Relaxed structures: MgPb2SnSe4

One point defect at a time was put into MgPb2SnSe4: Se vacancy (next to 1 Mg, 3 Pb and 2 Sn); Se vacancy (next to 2 Mg, 3 Pb and 1 Sn); Pb vacancy. The perfect cell has 32 atoms. Its lattice was held, and the atoms relaxed.

MgPb2SnSe4 (P-1), relaxed in HSE06:
{"group": "P-1", "cell": {"a": 4.209, "b": 7.337, "c": 7.337, "alpha": 80.15, "beta": 90.0, "gamma": 73.33}, "sites": [["Mg", "1a", 0, 0, 0], ["Pb", "2i", 0.2519, 0.4961, 0.7564], ["Se", "2i", 0.1165, 0.7667, 0.353], ["Se", "2i", 0.3889, 0.2215, 0.1129], ["Sn", "1f", 0.5, 0, 0.5]]}

A neutral Se vacancy (next to 1 Mg, 3 Pb and 2 Sn) in MgPb2SnSe4 (P-1), 32-atom cell, relaxed in HSE06:
31
Lattice="7.0284 -6.3131 -0.0156 5.7344 2.1044 7.2062 -1.294 -8.4175 7.2218" pbc="T T T"
Se 5.431 -4.323 0.784
Pb 3.063 -1.822 1.906
Se 1.179 -4.162 2.6
Sn 6.406 -8.447 3.577
Sn 6.402 -4.157 3.632
Se 4.603 -2.169 4.621
Se 4.517 -6.306 4.72
Pb 9.516 -6.318 5.235
Pb 2.55 -8.39 5.449
Pb 2.548 -4.258 5.506
Se 0.406 -6.381 6.403
Se 7.526 -4.182 6.373
Se 7.417 -8.416 6.455
Mg 5.776 -10.562 7.215
Mg 5.745 -6.295 7.221
Mg 5.741 -2.074 7.242
Se 4.117 -4.14 8.005
Se 3.989 -8.435 8.075
Se 11.039 -6.288 8.05
Pb 8.937 -8.433 8.928
Pb 8.992 -4.184 8.963
Pb 1.727 -6.63 9.077
Se 6.948 -6.31 9.748
Se 6.893 -10.57 9.786
Sn 5.128 -4.175 10.726
Sn 5.143 -8.435 10.788
Se 3.146 -6.316 11.769
Se 10.39 -8.334 11.863
Pb 8.315 -10.496 12.712
Se 6.082 -8.362 13.687
Mg 4.311 -6.336 14.153

A neutral Se vacancy (next to 1 Mg, 3 Pb and 2 Sn) in MgPb2SnSe4 (P-1), 32-atom cell, relaxed in PBEsol:
31
Lattice="6.9645 -6.2601 -0.0029 5.6951 2.0867 7.1364 -1.2694 -8.3468 7.1393" pbc="T T T"
Se 5.325 -4.216 0.824
Pb 3.07 -1.883 1.888
Se 1.192 -4.121 2.559
Sn 6.415 -8.277 3.531
Sn 6.398 -4.209 3.594
Se 4.516 -6.255 4.627
Se 4.555 -2.156 4.576
Pb 9.411 -6.289 5.227
Pb 2.519 -8.336 5.384
Pb 2.502 -4.208 5.42
Se 0.391 -6.312 6.339
Se 7.433 -4.162 6.33
Se 7.395 -8.343 6.351
Mg 5.704 -10.452 7.152
Mg 5.703 -6.25 7.153
Mg 5.685 -2.091 7.162
Se 10.974 -6.225 7.945
Se 4.009 -8.361 7.975
Se 4.023 -4.175 7.955
Pb 8.901 -8.361 8.887
Pb 8.914 -4.148 8.904
Pb 1.743 -6.513 8.977
Se 6.899 -10.483 9.69
Se 6.903 -6.263 9.678
Sn 5.093 -8.358 10.697
Sn 5.073 -4.161 10.661
Se 3.185 -6.253 11.632
Se 10.289 -8.274 11.722
Pb 8.231 -10.37 12.551
Se 6.083 -8.298 13.519
Mg 11.253 -12.52 14.054

A neutral Se vacancy (next to 1 Mg, 3 Pb and 2 Sn) in MgPb2SnSe4 (P-1), 32-atom cell, relaxed in r2SCAN:
31
Lattice="7.0435 -6.3142 -0.016 5.7464 2.1047 7.2105 -1.2971 -8.4189 7.2265" pbc="T T T"
Se 5.44 -4.318 0.787
Pb 3.062 -1.82 1.913
Se 1.179 -4.163 2.6
Sn 6.426 -8.441 3.578
Sn 6.418 -4.169 3.636
Se 4.624 -2.178 4.626
Se 4.529 -6.307 4.725
Pb 9.528 -6.322 5.237
Pb 2.547 -8.395 5.448
Pb 2.549 -4.258 5.507
Se 0.403 -6.382 6.41
Se 7.542 -4.185 6.38
Se 7.436 -8.416 6.455
Mg 5.785 -10.562 7.221
Mg 5.756 -6.299 7.227
Mg 5.753 -2.076 7.244
Se 11.063 -6.288 8.045
Se 4.124 -4.146 8.014
Se 4.007 -8.437 8.078
Pb 8.963 -8.439 8.939
Pb 9.02 -4.181 8.976
Pb 1.728 -6.636 9.086
Se 6.908 -10.57 9.791
Se 6.963 -6.311 9.755
Sn 5.136 -4.181 10.735
Sn 5.155 -8.436 10.787
Se 3.155 -6.311 11.775
Se 10.417 -8.331 11.866
Pb 8.326 -10.49 12.715
Se 6.094 -8.358 13.7
Mg 4.313 -6.335 14.158

A neutral Se vacancy (next to 2 Mg, 3 Pb and 1 Sn) in MgPb2SnSe4 (P-1), 32-atom cell, relaxed in HSE06:
31
Lattice="7.0284 -6.3131 -0.0156 5.7344 2.1044 7.2062 -1.294 -8.4175 7.2218" pbc="T T T"
Se 5.226 -4.124 0.829
Pb 3.15 -2.063 1.435
Se 1.242 -4.19 2.387
Se 8.149 -6.337 2.469
Sn 6.426 -8.362 3.496
Sn 6.34 -4.228 3.719
Se 4.613 -6.297 4.603
Se 4.599 -2.125 4.79
Pb 9.621 -6.325 5.428
Pb 2.6 -4.21 5.4
Pb 2.499 -8.656 5.586
Se 7.498 -8.391 6.352
Se 0.374 -6.358 6.42
Se 7.426 -4.265 6.404
Mg 5.789 -10.51 7.22
Mg 5.773 -6.33 7.192
Mg 5.539 -14.485 7.26
Mg 5.563 -2.366 7.299
Se 11.256 -6.273 7.886
Se 3.956 -4.34 8.027
Se 4.144 -8.425 8.109
Pb 8.888 -8.447 8.952
Pb 1.835 -6.301 9.025
Pb 8.91 -4.196 8.982
Se 7.019 -10.501 9.679
Se 6.938 -6.32 9.833
Sn 5.104 -8.371 10.78
Sn 5.085 -4.268 10.899
Se 3.37 -6.342 11.841
Se 10.273 -8.426 11.914
Pb 8.152 -10.187 12.78

A neutral Se vacancy (next to 2 Mg, 3 Pb and 1 Sn) in MgPb2SnSe4 (P-1), 32-atom cell, relaxed in PBEsol:
31
Lattice="6.9645 -6.2601 -0.0029 5.6951 2.0867 7.1364 -1.2694 -8.3468 7.1393" pbc="T T T"
Se 5.204 -4.085 0.836
Pb 3.113 -2.04 1.431
Se 1.227 -4.171 2.426
Se 8.105 -6.282 2.473
Sn 6.352 -8.337 3.525
Sn 6.297 -4.189 3.62
Se 4.534 -6.279 4.584
Se 4.559 -2.089 4.658
Pb 2.543 -4.182 5.319
Pb 9.522 -6.255 5.351
Pb 2.454 -8.528 5.487
Se 7.414 -8.339 6.303
Se 0.427 -6.285 6.344
Se 7.4 -4.188 6.325
Mg 5.723 -6.278 7.133
Mg 5.536 -14.391 7.18
Mg 5.733 -10.418 7.156
Mg 5.554 -2.304 7.185
Se 11.139 -6.247 7.842
Se 3.955 -4.275 7.959
Se 4.079 -8.357 8.058
Pb 8.868 -8.365 8.889
Pb 1.882 -6.272 8.946
Pb 8.894 -4.185 8.901
Se 6.939 -10.421 9.655
Se 6.913 -6.254 9.73
Sn 5.072 -4.195 10.735
Sn 5.105 -8.324 10.753
Se 3.304 -6.253 11.748
Se 10.214 -8.35 11.756
Pb 8.072 -10.181 12.592

A neutral Se vacancy (next to 2 Mg, 3 Pb and 1 Sn) in MgPb2SnSe4 (P-1), 32-atom cell, relaxed in r2SCAN:
31
Lattice="7.0435 -6.3142 -0.016 5.7464 2.1047 7.2105 -1.2971 -8.4189 7.2265" pbc="T T T"
Se 5.245 -4.125 0.83
Pb 3.153 -2.063 1.433
Se 1.244 -4.194 2.389
Se 8.166 -6.339 2.467
Sn 6.441 -8.369 3.502
Sn 6.353 -4.229 3.72
Se 4.625 -6.303 4.611
Se 4.61 -2.125 4.78
Pb 9.645 -6.323 5.423
Pb 2.596 -4.214 5.393
Pb 2.489 -8.657 5.589
Se 7.512 -8.393 6.354
Se 0.376 -6.355 6.424
Se 7.441 -4.262 6.409
Mg 5.803 -10.509 7.226
Mg 5.781 -6.333 7.198
Mg 5.55 -14.486 7.266
Mg 5.573 -2.366 7.298
Se 11.285 -6.279 7.886
Se 3.966 -4.336 8.03
Se 4.155 -8.427 8.124
Pb 8.915 -8.444 8.963
Pb 1.845 -6.306 9.036
Pb 8.933 -4.203 8.991
Se 7.034 -10.501 9.688
Se 6.951 -6.318 9.836
Sn 5.12 -8.378 10.798
Sn 5.093 -4.264 10.904
Se 10.295 -8.424 11.92
Se 3.378 -6.337 11.855
Pb 8.157 -10.189 12.786

A neutral Pb vacancy in MgPb2SnSe4 (P-1), 32-atom cell, relaxed in HSE06:
31
Lattice="7.0284 -6.3131 -0.0156 5.7344 2.1044 7.2062 -1.294 -8.4175 7.2218" pbc="T T T"
Se 5.317 -4.187 0.797
Pb 3.164 -2.102 1.727
Se 1.002 -4.05 2.609
Se 8.164 -6.459 2.804
Sn 6.433 -4.106 3.489
Sn 6.315 -8.46 3.659
Se 4.663 -6.493 4.644
Se 4.523 -2.092 4.772
Pb 2.571 -8.459 5.366
Pb 9.573 -6.327 5.437
Pb 2.547 -4.152 5.494
Se 7.403 -8.479 6.127
Se 0.387 -6.351 6.448
Se 7.503 -4.104 6.42
Mg 5.727 -10.554 7.12
Mg 5.703 -6.33 7.222
Mg 12.748 -4.207 7.188
Mg 5.764 -2.069 7.208
Se 4.031 -8.441 8.041
Se 4.037 -4.356 7.99
Se 11.117 -6.157 8.289
Pb 1.941 -6.223 8.923
Pb 8.961 -4.275 8.96
Se 6.885 -10.542 9.745
Se 6.894 -6.296 9.734
Sn 5.169 -8.402 10.692
Sn 5.093 -4.287 10.735
Se 10.363 -8.288 11.817
Se 3.213 -6.314 11.913
Pb 8.261 -10.542 12.567
Se 6.118 -8.395 13.67

A neutral Pb vacancy in MgPb2SnSe4 (P-1), 32-atom cell, relaxed in PBEsol:
31
Lattice="6.9645 -6.2601 -0.0029 5.6951 2.0867 7.1364 -1.2694 -8.3468 7.1393" pbc="T T T"
Se 5.261 -4.169 0.838
Pb 3.17 -2.091 1.755
Se 8.143 -6.27 2.569
Se 1.152 -4.154 2.568
Sn 6.389 -4.135 3.506
Sn 6.279 -8.37 3.649
Se 4.498 -6.282 4.587
Se 4.521 -2.112 4.599
Pb 2.536 -8.373 5.32
Pb 2.485 -4.129 5.448
Pb 9.479 -6.287 5.457
Se 7.329 -8.312 6.241
Se 0.402 -6.28 6.309
Se 7.432 -4.144 6.283
Mg 5.688 -10.435 7.107
Mg 5.692 -6.24 7.152
Mg 12.65 -4.2 7.153
Mg 5.66 -2.078 7.164
Se 4.064 -4.247 7.942
Se 3.984 -8.35 7.979
Se 11.006 -6.181 7.975
Pb 1.924 -6.216 8.892
Pb 8.903 -4.251 8.891
Se 6.817 -10.467 9.679
Se 6.853 -6.244 9.704
Sn 5.081 -4.219 10.636
Sn 5.095 -8.335 10.664
Se 3.246 -6.24 11.722
Se 10.263 -8.314 11.79
Pb 8.222 -10.392 12.436
Se 6.107 -8.371 13.455

A neutral Pb vacancy in MgPb2SnSe4 (P-1), 32-atom cell, relaxed in r2SCAN:
31
Lattice="7.0435 -6.3142 -0.016 5.7464 2.1047 7.2105 -1.2971 -8.4189 7.2265" pbc="T T T"
Se 5.331 -4.191 0.798
Pb 3.179 -2.104 1.733
Se 1.023 -4.072 2.603
Se 8.183 -6.446 2.775
Sn 6.444 -4.108 3.491
Sn 6.332 -8.459 3.665
Se 4.66 -6.477 4.654
Se 4.537 -2.095 4.766
Pb 2.564 -8.458 5.366
Pb 9.592 -6.324 5.45
Pb 2.55 -4.156 5.498
Se 7.419 -8.472 6.163
Se 7.511 -4.117 6.419
Se 0.389 -6.349 6.451
Mg 5.743 -10.553 7.132
Mg 5.727 -6.323 7.226
Mg 12.775 -4.215 7.192
Mg 5.763 -2.073 7.218
Se 4.04 -8.438 8.047
Se 4.046 -4.345 8.002
Se 11.13 -6.18 8.263
Pb 1.947 -6.229 8.939
Pb 8.98 -4.279 8.968
Se 6.9 -10.537 9.748
Se 6.913 -6.304 9.74
Sn 5.177 -8.403 10.7
Sn 5.106 -4.28 10.743
Se 10.377 -8.305 11.835
Se 3.223 -6.309 11.919
Pb 8.279 -10.53 12.562
Se 6.129 -8.4 13.678
